Relaxed structures: ZnNb2Se6

In ZnNb2Se6, every Zn atom was replaced by Ca or Cd. Each began in the structure of ZnNb2Se6, and the atoms and the lattice relaxed within its symmetry.

CdNb2Se6 (P42/mnm), held on the lattice of ZnNb2Se6, relaxed in PBE (VASP):
{"group": "P4_2/mnm", "cell": {"a": 6.214, "c": 11.135}, "sites": [["Cd", "2a", 0, 0, 0], ["Nb", "4e", 0, 0, 0.3434], ["Se", "4f", 0.2016, 0.7984, 0.5], ["Se", "8j", 0.2116, 0.7884, 0.1813]]}
